Relaxed structures: Zr3CN

In Zr3CN, one Zr atom in 18 was replaced by Sc or Hf. All runs used one cell of 30 atoms, in which the atoms and the lattice relaxed.

Sc substituting for Zr in Zr3CN (R-3), 1 in 18, relaxed in PBEsol:
30
Lattice="0.0013 -2.8245 -4.8904 -0.002 -2.8211 4.8885 -15.8085 -0.0019 0.0051" pbc="T T T"
C -13.272 -2.826 -4.881
Zr -3.952 -3.723 -3.295
Zr -14.493 -3.752 -3.198
Zr -6.57 -1.913 -3.223
Zr -6.585 -4.649 -1.61
C -13.072 -2.825 -1.624
C -8.008 -2.838 -1.65
N -5.19 -2.82 -1.629
N -0.078 -2.82 -1.625
Zr -14.49 -0.994 -1.638
Zr -3.951 -0.927 -1.572
Zr -6.596 -1.898 -0.054
C -2.532 -5.642 0.003
Zr -3.955 -3.814 -0.013
Zr -14.493 -3.725 -0.03
Zr -1.317 -1.918 0.041
Zr -11.867 -1.832 0.027
N -5.344 -0.007 0.003
Sc -9.236 -3.755 0.058
Zr -11.852 -4.721 1.583
Zr -1.316 -4.649 1.648
N -15.731 -2.822 1.638
N -10.616 -2.824 1.624
C -7.806 -2.832 1.638
C -2.736 -2.819 1.632
Zr -9.224 -1.002 1.599
Zr -9.217 -3.729 3.212
Zr -1.317 -1.891 3.21
Zr -11.861 -1.928 3.301
N -10.458 -2.816 4.873

Sc substituting for Zr in Zr3CN (R-3), 1 in 18, relaxed in r2SCAN:
30
Lattice="0.0026 -2.8484 -4.9291 -0.0032 -2.8412 4.925 -15.9829 -0.0017 0.0093" pbc="T T T"
C -13.416 -2.85 -4.916
Zr -3.991 -3.753 -3.322
Zr -14.649 -3.779 -3.218
Zr -6.642 -1.928 -3.249
C -8.098 -2.864 -1.668
Zr -6.658 -4.681 -1.621
C -13.217 -2.847 -1.632
N -5.246 -2.84 -1.644
N -0.079 -2.842 -1.638
Zr -14.646 -1.003 -1.647
Zr -3.99 -0.931 -1.583
Zr -6.673 -1.918 -0.054
C -2.561 -5.684 0.001
Zr -14.65 -3.754 -0.029
Zr -3.996 -3.845 -0.014
Zr -1.336 -1.931 0.043
Zr -12.006 -1.844 0.031
N -5.404 -0.012 0.004
Sc -9.337 -3.782 0.063
Zr -11.988 -4.761 1.598
N -10.736 -2.845 1.64
C -2.765 -2.839 1.642
Zr -9.321 -1.014 1.611
Zr -1.334 -4.682 1.659
C -7.894 -2.856 1.659
N -15.904 -2.842 1.653
Zr -9.313 -3.76 3.237
Zr -1.335 -1.905 3.233
Zr -12 -1.942 3.331
N -10.571 -2.835 4.908

Hf substituting for Zr in Zr3CN (R-3), 1 in 18, relaxed in PBEsol:
30
Lattice="-0.0005 -2.8217 -4.8894 0.003 -2.8288 4.8936 -15.7806 0.007 -0.0056" pbc="T T T"
Zr -3.948 -3.725 -3.296
Zr -14.462 -3.744 -3.214
Zr -6.586 -1.929 -3.222
Zr -14.464 -0.985 -1.653
Zr -6.582 -4.66 -1.611
C -13.045 -2.816 -1.637
C -8.001 -2.828 -1.612
N -5.187 -2.829 -1.628
N -0.076 -2.823 -1.631
Zr -3.949 -0.931 -1.577
C -13.244 -5.639 -0.005
N -10.426 -5.619 0.005
Zr -3.948 -3.821 -0.012
Zr -14.46 -3.717 -0.042
Zr -6.576 -1.9 -0.048
Zr -1.315 -1.924 0.037
Zr -11.825 -1.818 0.003
N -5.342 -0.003 -0.001
C -2.53 -0.002 -0.001
Hf -9.202 -3.748 0.059
Zr -11.831 -4.709 1.574
Zr -1.312 -4.657 1.648
N -15.7 -2.818 1.627
N -10.584 -2.824 1.612
C -7.796 -2.834 1.625
C -2.732 -2.826 1.633
Zr -9.205 -0.988 1.619
Zr -9.202 -3.722 3.229
Zr -1.314 -1.897 3.209
Zr -11.827 -1.916 3.289

Hf substituting for Zr in Zr3CN (R-3), 1 in 18, relaxed in r2SCAN:
30
Lattice="-0.0011 -2.842 -4.9249 0.0035 -2.8528 4.9311 -15.9536 0.0067 -0.0074" pbc="T T T"
Zr -3.989 -3.752 -3.321
Zr -14.616 -3.77 -3.238
Zr -6.663 -1.946 -3.244
C -13.188 -2.84 -1.65
Zr -14.619 -0.995 -1.665
Zr -6.659 -4.694 -1.623
N -5.244 -2.852 -1.638
C -8.09 -2.85 -1.62
N -0.077 -2.844 -1.643
Zr -3.989 -0.937 -1.587
C -13.387 -5.682 -0.005
N -10.538 -5.659 0.008
Zr -3.988 -3.854 -0.008
Zr -14.615 -3.745 -0.045
Zr -6.652 -1.918 -0.049
Zr -1.333 -1.941 0.041
Zr -11.958 -1.828 -0.002
N -5.402 -0.004 -0.003
C -2.559 -0.003 -0.001
Hf -9.3 -3.775 0.061
Zr -11.964 -4.747 1.585
C -7.883 -2.859 1.636
N -15.871 -2.841 1.64
N -10.699 -2.848 1.617
C -2.761 -2.848 1.647
Zr -9.302 -0.999 1.634
Zr -1.33 -4.692 1.661
Zr -1.331 -1.915 3.233
Zr -9.299 -3.75 3.252
Zr -11.96 -1.934 3.313
